Relaxed structures: Hf2ZrMoN4

The Zr and Mo atoms of Hf2ZrMoN4 were arranged in different patterns on the sites that they share. All patterns used one cell of 16 atoms with 4 of these sites, and the atoms and the lattice relaxed.

Hf2ZrMoN4 (P-6m2), P-6m2 order with 0% unlike pairs, unstable to distortion according to a learned potential, relaxed in PBEsol (Quantum ESPRESSO):
{"group": "P-6m2", "cell": {"a": 3.055, "c": 22.584}, "sites": [["Hf", "2g", 0, 0, 0.1908], ["Hf", "2g", 0, 0, 0.3175], ["Mo", "2g", 0, 0, 0.4413], ["N", "1e", "2/3", "1/3", 0], ["N", "1f", "2/3", "1/3", 0.5], ["N", "2h", "1/3", "2/3", 0.1306], ["N", "2h", "1/3", "2/3", 0.3788], ["N", "2i", "2/3", "1/3", 0.2531], ["Zr", "2g", 0, 0, 0.0641]]}
